Computed properties of W10AgAu (C2/m)

W10AgAu was built from Ta5Au (Cmmm) by replacing 50% of the Au by Ag in an ordered pattern, then replacing Ta by W.

The geometry is from PBEsol (our DFT code, 420 eV cutoff) under symmetry constraints. Values from the hybrid HSE06 (our DFT code), the machine-learned potential MACE-MPA-0 and r2SCAN-L (VASP) follow a separate relaxation.

Computing times, on virtual CPUs of a shared AMD EPYC server
Method | k-points | One run
PBEsol (our DFT code) | 6×6×5 | 65 s on 1 CPU
r2SCAN-L (VASP) | 6×6×5 | not given
r2SCAN (our DFT code) | 6×6×5 | 76 s on 1 CPU
HSE06 (our DFT code) | 6×6×5 | 67 s on 8 CPUs
MACE-MPA-0 | n/a | under 1 s on 1 CPU
One run is the wall time to compute the 12-atom cell from scratch, at fixed geometry with those k-points, plus any analysis of its bands, orbitals and charges, which differs between methods.

HSE06 tends to make a metal's bands too wide and its moments too large, so a GGA is often nearer to measurement. r2SCAN-L is an orbital-free form of r2SCAN, which takes the density's Laplacian in place of the kinetic energy density. The density of states is a broadened average over interpolated bands, and can be 20% or more from the value at the Fermi level itself.

data_W10AgAu
_symmetry_space_group_name_H-M 'C2/m'
_symmetry_Int_Tables_number 12
_cell_length_a 6.484
_cell_length_b 8.907
_cell_length_c 6.8
_cell_angle_alpha 90
_cell_angle_beta 103.78
_cell_angle_gamma 90
loop_
_atom_site_label
_atom_site_fract_x
_atom_site_fract_y
_atom_site_fract_z
W1 0.25 0.25 0
W2 0.081 0.2497 0.3245
W3 0.1641 0 0.6559
W4 0.3366 0 0.3454
Ag1 0 0 0
Au1 0 0.5 0

Property | PBEsol | HSE06 | MACE-MPA-0 | r2SCAN-L
Formation energy (eV/atom) | 0.335 | 0.413 | 0.343 | 0.376
Volume per atom (Å³) | 15.89 | 16.06 | 16.11 | 16.36
Bulk modulus (GPa) | 286 | n/a | 257 | n/a
Density of states within 0.4 eV of E_F (states/eV per atom) | 0.67 | 0.48 | n/a | 0.67
Shear modulus (GPa) | 70 | n/a | 54 | n/a
Debye temperature from elasticity (K) | 260 | n/a | 229 | n/a
Highest phonon at Γ (cm⁻¹) | 220 | n/a | 158 | n/a

It has no band gap in PBEsol, and the states at the Fermi level are mainly W d. It has none in HSE06 either. The force field EAM disagrees on the shear modulus, giving 121 GPa.

At 0 K, PBEsol finds no imaginary vibration at the zone centre. In PBEsol it is unstable against its elements.